Orthorhombic TaCuAl from first principles

TaCuAl was modelled from TaCoAl (Cmmm; itself made from TiAl2 by substitution) by replacing Co by Cu.

Quantum ESPRESSO relaxed the cell in PBEsol, with GBRV 1.5 ultrasoft PBEsol pseudopotentials, cutoffs of 50 Ry for the orbitals and 400 Ry for the density, and Gaussian smearing of 0.1 eV. A copy was also relaxed with the machine-learned potential MACE-MPA-0.

Computing times, on virtual CPUs of a shared server
Method | k-points | One run
PBEsol (Quantum ESPRESSO) | 10×10×10 | 2.5 min on 8 CPUs
r2SCAN (VASP) | 10×10×10 | not given
MACE-MPA-0 | n/a | under 1 s on 1 CPU
One run is the wall time to compute the 6-atom cell from scratch, at fixed geometry with those k-points, plus any analysis of its bands, orbitals and charges, which differs between methods.

The density of states is a broadened average over interpolated bands, and can be 20% or more from the value at the Fermi level itself.

Orthorhombic, Cmmm (No. 65), with a = 3.837 Å, b = 11.785 Å, c = 3.886 Å
Al 2b (0, 1/2, 0), 2d (0, 0, 1/2)
Cu 4j (0, 0.3336, 1/2)
Ta 4i (0, 0.1648, 0)

At 0 K, MACE-MPA-0 finds it unstable, with imaginary vibration in a supercell of 48 atoms (down to 32i cm⁻¹).

Property | PBEsol | MACE-MPA-0
Formation energy (eV/atom) | −0.118 | −0.103
Volume per atom (Å³) | 14.64 | 14.96
Bulk modulus (GPa) | n/a | 147
Density of states at E_F (states/eV per atom) | 0.42 | n/a

It has no band gap in PBEsol. The force field EAM has no result, as it relaxes the crystal to another structure.